Relaxed structures: TaC

In TaC, a fraction x of the Ta atoms was replaced by Nb. Every composition used one cell of 8 atoms with 4 of these sites, and the atoms and the lattice relaxed.

Ta3NbC4 (Pm-3m), relaxed in PBEsol (VASP):
{"group": "Pm-3m", "cell": {"a": 4.444}, "sites": [["C", "1b", 0.5, 0.5, 0.5], ["C", "3d", 0, 0, 0.5], ["Nb", "1a", 0, 0, 0], ["Ta", "3c", 0, 0.5, 0.5]]}

TaNb3C4 (Pm-3m), relaxed in PBEsol (VASP):
{"group": "Pm-3m", "cell": {"a": 4.447}, "sites": [["C", "1a", 0, 0, 0], ["C", "3c", 0, 0.5, 0.5], ["Nb", "3d", 0, 0, 0.5], ["Ta", "1b", 0.5, 0.5, 0.5]]}
